Relaxed structures: ZrVMn4

One point defect at a time was put into ZrVMn4: V vacancy; Mn vacancy; V-on-Zr antisite. The perfect cell has 24 atoms. Its lattice was held, and the atoms relaxed.

ZrVMn4 (F-43m), spin-polarized, relaxed in r2SCAN (doubtful):
{"group": "F-43m", "cell": {"a": 6.958}, "sites": [["Mn", "16e", 0.1251, 0.1251, 0.3749], ["V", "4d", 0.25, 0.25, 0.75], ["Zr", "4a", 0, 0, 0]]}

ZrVMn4 (F-43m), spin-polarized, relaxed in r2SCAN+rVV10 (doubtful):
{"group": "F-43m", "cell": {"a": 6.931}, "sites": [["Mn", "16e", 0.1251, 0.1251, 0.3749], ["V", "4d", 0.25, 0.25, 0.75], ["Zr", "4a", 0, 0, 0]]}

A neutral V vacancy in ZrVMn4 (F-43m), 24-atom cell, spin-polarized, relaxed in r2SCAN (doubtful):
{"group": "P-43m", "cell": {"a": 6.958}, "sites": [["Mn", "4e", 0.1182, 0.1182, 0.1182], ["Mn", "12i", 0.1091, 0.3628, 0.3628], ["V", "3d", 0, 0, 0.5], ["Zr", "4e", 0.2653, 0.2653, 0.7347]]}

A neutral V vacancy in ZrVMn4 (F-43m), 24-atom cell, spin-polarized, relaxed in PBEsol:
{"group": "P-43m", "cell": {"a": 6.722}, "sites": [["Mn", "4e", 0.1222, 0.1222, 0.1222], ["Mn", "12i", 0.1211, 0.3701, 0.3701], ["V", "3d", 0, 0, 0.5], ["Zr", "4e", 0.2627, 0.2627, 0.7373]]}

A neutral V vacancy in ZrVMn4 (F-43m), 24-atom cell, spin-polarized, relaxed in r2SCAN+rVV10 (doubtful):
{"group": "P-43m", "cell": {"a": 6.931}, "sites": [["Mn", "4e", 0.1185, 0.1185, 0.1185], ["Mn", "12i", 0.1093, 0.363, 0.363], ["V", "3d", 0, 0, 0.5], ["Zr", "4e", 0.2656, 0.2656, 0.7344]]}

A neutral Mn vacancy in ZrVMn4 (F-43m), 24-atom cell, spin-polarized, relaxed in r2SCAN (doubtful):
{"group": "R3m", "cell": {"a": 9.84, "c": 12.051}, "sites": [["Mn", "9b", 0.0859, 0.1718, 0.7814], ["Mn", "9b", 0.1668, 0.3335, 0.9586], ["Mn", "9b", 0.1713, 0.0857, 0.4692], ["Mn", "18c", 0.0005, 0.2435, 0.1252], ["V", "3a", 0, 0, 0.2514], ["V", "9b", 0.1716, 0.3433, 0.5814], ["Zr", "3a", 0, 0, 0.9968], ["Zr", "9b", 0.008, 0.504, 0.0016]]}

A neutral Mn vacancy in ZrVMn4 (F-43m), 24-atom cell, spin-polarized, relaxed in PBEsol:
{"group": "R3m", "cell": {"a": 9.507, "c": 11.643}, "sites": [["Mn", "9b", 0.0811, 0.1621, 0.7942], ["Mn", "9b", 0.1608, 0.0804, 0.4586], ["Mn", "9b", 0.1697, 0.3394, 0.9594], ["Mn", "18c", 0.0827, 0.4145, 0.7918], ["V", "3a", 0, 0, 0.2563], ["V", "9b", 0.1721, 0.3441, 0.578], ["Zr", "3a", 0, 0, 0.0063], ["Zr", "9b", 0.1742, 0.3485, 0.3304]]}

A neutral Mn vacancy in ZrVMn4 (F-43m), 24-atom cell, spin-polarized, relaxed in r2SCAN+rVV10 (doubtful):
{"group": "R3m", "cell": {"a": 9.802, "c": 12.004}, "sites": [["Mn", "9b", 0.0855, 0.171, 0.7823], ["Mn", "9b", 0.1668, 0.3335, 0.9586], ["Mn", "9b", 0.1706, 0.0853, 0.4681], ["Mn", "18c", 0.0004, 0.2441, 0.1252], ["V", "3a", 0, 0, 0.2514], ["V", "9b", 0.1714, 0.3428, 0.5816], ["Zr", "3a", 0, 0, 0.997], ["Zr", "9b", 0.0067, 0.5033, 0.0014]]}

A neutral V-on-Zr antisite in ZrVMn4 (F-43m), 24-atom cell, spin-polarized, relaxed in r2SCAN (doubtful):
{"group": "P-43m", "cell": {"a": 6.958}, "sites": [["Mn", "4e", 0.3726, 0.3726, 0.3726], ["Mn", "12i", 0.1204, 0.1204, 0.3681], ["V", "1a", 0, 0, 0], ["V", "4e", 0.25, 0.25, 0.75], ["Zr", "3c", 0, 0.5, 0.5]]}

A neutral V-on-Zr antisite in ZrVMn4 (F-43m), 24-atom cell, spin-polarized, relaxed in PBEsol:
{"group": "P-43m", "cell": {"a": 6.722}, "sites": [["Mn", "4e", 0.3758, 0.3758, 0.3758], ["Mn", "12i", 0.1204, 0.1204, 0.368], ["V", "1a", 0, 0, 0], ["V", "4e", 0.2396, 0.2396, 0.7604], ["Zr", "3c", 0, 0.5, 0.5]]}

A neutral V-on-Zr antisite in ZrVMn4 (F-43m), 24-atom cell, spin-polarized, relaxed in r2SCAN+rVV10 (doubtful):
{"group": "P-43m", "cell": {"a": 6.931}, "sites": [["Mn", "4e", 0.3727, 0.3727, 0.3727], ["Mn", "12i", 0.1204, 0.1204, 0.3682], ["V", "1a", 0, 0, 0], ["V", "4e", 0.2499, 0.2499, 0.7501], ["Zr", "3c", 0, 0.5, 0.5]]}
